Computed properties of Li4TiS3O (Cmc21)

Li4TiS3O was modelled from Li4GeO4 (Cmcm) by replacing 75% of the O by S in an ordered pattern, then replacing Ge by Ti.

Method
VASP relaxed the cell in PBE, with PBE PAW potentials (Li_sv, O, S, Ti_sv), a 520 eV cutoff, Gaussian smearing of 0.02 eV. A copy was also relaxed with the machine-learned potential SevenNet-l3i5.

Computing times, on virtual CPUs of a shared server
Method | k-points | One run
PBE (VASP) | 3×3×3 | 4 min on 1 CPU
SevenNet-l3i5 | n/a | under 1 s on 1 CPU
One run is the wall time to compute the 18-atom cell from scratch, at fixed geometry with those k-points, plus any analysis of its bands, orbitals and charges, which differs between methods.

The formation energy's elemental references include the S8 molecule.

Structure
data_Li4TiS3O
_symmetry_space_group_name_H-M 'Cmc21'
_symmetry_Int_Tables_number 36
_cell_length_a 9.665
_cell_length_b 8.84
_cell_length_c 7.095
_cell_angle_alpha 90
_cell_angle_beta 90
_cell_angle_gamma 90
loop_
_atom_site_label
_atom_site_fract_x
_atom_site_fract_y
_atom_site_fract_z
Li1 0.3617 0.2242 0.2165
Li2 0.1414 0.032 0.4989
S1 0.1998 0.4552 0.2621
S2 0 0.1873 0.0085
O1 0 0.2061 0.5011
Ti1 0 0.3183 0.2852

Ti has 1 O at 1.82 and 3 S at 2.28 Å.

Properties
Band gap (eV): PBE gives 1.81
Formation energy (eV/atom): PBE gives −1.562, SevenNet-l3i5 gives −1.550
Volume per atom (Å³): PBE gives 16.84, SevenNet-l3i5 gives 16.94
Bulk modulus (GPa): SevenNet-l3i5 gives 38
Harmonic-mean electron mass (m_e): PBE gives 3.021
Harmonic-mean hole mass (m_e): PBE gives 1.08

In PBE the gap is indirect; the valence edge is mainly S p; the conduction edge is mainly Ti d.

Stability
At 0 K, SevenNet-l3i5 finds no imaginary vibration in a supercell of 72 atoms.